Relaxed structures: LiCuBr2

The amount of Cd in LiCuBr2 was varied, by putting it in place of one Cu atom in cells of 32 and 16 atoms. In each cell the atoms and the lattice relaxed.

LiCuBr2 (Pmn21), relaxed in PBEsol (Quantum ESPRESSO) (doubtful):
{"group": "Pmn2_1", "cell": {"a": 4.019, "b": 6.932, "c": 6.567}, "sites": [["Br", "2a", 0, 0.0696, 0.4938], ["Br", "2a", 0, 0.4146, 0.0047], ["Cu", "2a", 0, 0.0839, 0.1255], ["Li", "2a", 0, 0.4094, 0.6259]]}

Cd substituting for Cu in LiCuBr2 (Pmn21), 12.5% Cd, spin-polarized, relaxed in PBEsol (Quantum ESPRESSO):
32
Lattice="0 6.9703 6.698 0 -6.9681 6.696 8.1551 0.0011 6.697" pbc="T T T"
Br 0.015 0.443 3.379
Cu 2.039 -0.605 4.228
Br 6.153 -0.49 6.626
Br 2.039 -0.462 6.673
Br 0.02 2.94 6.672
Br 4.058 2.94 6.672
Li 2.039 -2.926 7.397
Cu 4.117 0.618 7.382
Cu 8.102 0.58 7.648
Li 2.039 4.005 7.7
Br 4.373 0.686 9.802
Br 2.039 -3.175 9.88
Br 4.062 -6.525 10.075
Br 6.067 -2.84 10.058
Br 6.166 4.129 10.059
Br 2.039 4.029 10.212
Li 4.094 -4.149 10.867
Li 8.066 -4.046 10.921
Cu 6.116 -0.571 10.909
Cd 2.039 -0.523 10.934
Li 8.138 2.82 10.868
Li 4.167 2.923 10.922
Br 6.08 -0.489 13.323
Br 8.1 -4.132 13.421
Br 4.133 2.837 13.422
Br 2.039 -0.527 13.787
Cu 8.116 0.619 14.079
Li 6.101 -2.861 14.243
Li 6.131 4.108 14.244
Cu 4.13 0.581 14.345
Br 7.859 0.687 16.499
Cu 6.116 -0.57 17.606

Cd substituting for Cu in LiCuBr2 (Pmn21), 25% Cd, spin-polarized, relaxed in PBEsol (Quantum ESPRESSO) (doubtful):
16
Lattice="-4.0654 -0.3082 -6.7724 4.0654 -0.3082 -6.7724 4.0654 -6.9745 -0.3211" pbc="T T T"
Cu 3.943 -6.758 -12.914
Li 2.033 -3.232 -12.66
Br 4.01 -7.006 -10.503
Br 2.033 -3.308 -10.13
Li -0.01 -4.673 -9.529
Li 4.075 -4.673 -9.529
Cu 2.033 -0.957 -9.339
Br -0.159 -4.196 -7.044
Br 4.224 -4.196 -7.044
Br 2.033 -0.62 -6.881
Li 2.033 -3.127 -6.438
Br -2.033 -0.44 -6.41
Cu 4.188 -6.45 -6.142
Br 2.033 -3.599 -3.992
Br 4.121 -6.697 -3.73
Cd 2.033 -1.413 -2.185
